Relaxed structures: Cu2InGaTe4

A uniaxial stress strained Cu2InGaTe4 along [001]. Positive strain is tensile. The atoms and the rest of the lattice relaxed, so that the only stress is the imposed one.

Cu2InGaTe4 (I-4), -1.5% uniaxial strain along [001], relaxed in PBEsol (GPAW):
{"group": "I-4", "cell": {"a": 6.112, "c": 11.993}, "sites": [["Cu", "2a", 0, 0, 0], ["Cu", "2c", 0, 0.5, 0.25], ["Ga", "2d", 0, 0.5, 0.75], ["In", "2b", 0, 0, 0.5], ["Te", "8g", 0.2251, 0.2386, 0.1297]]}

Cu2InGaTe4 (I-4), +1.5% uniaxial strain along [001], relaxed in PBEsol (GPAW):
{"group": "I-4", "cell": {"a": 6.044, "c": 12.358}, "sites": [["Cu", "2a", 0, 0, 0], ["Cu", "2c", 0, 0.5, 0.25], ["Ga", "2d", 0, 0.5, 0.75], ["In", "2b", 0, 0, 0.5], ["Te", "8g", 0.2244, 0.2387, 0.1296]]}

Cu2InGaTe4 (I-4), +3% uniaxial strain along [001], relaxed in PBEsol (GPAW):
{"group": "I-4", "cell": {"a": 6.012, "c": 12.541}, "sites": [["Cu", "2a", 0, 0, 0], ["Cu", "2c", 0, 0.5, 0.25], ["Ga", "2d", 0, 0.5, 0.75], ["In", "2b", 0, 0, 0.5], ["Te", "8g", 0.2241, 0.2388, 0.1296]]}

Cu2InGaTe4 (I-4), +3% uniaxial strain along [001], other dimensions held, relaxed in PBEsol (GPAW):
{"group": "I-4", "cell": {"a": 6.078, "c": 12.541}, "sites": [["Cu", "2a", 0, 0, 0], ["Cu", "2c", 0, 0.5, 0.25], ["Ga", "2d", 0, 0.5, 0.75], ["In", "2b", 0, 0, 0.5], ["Te", "8g", 0.2246, 0.2388, 0.1296]]}
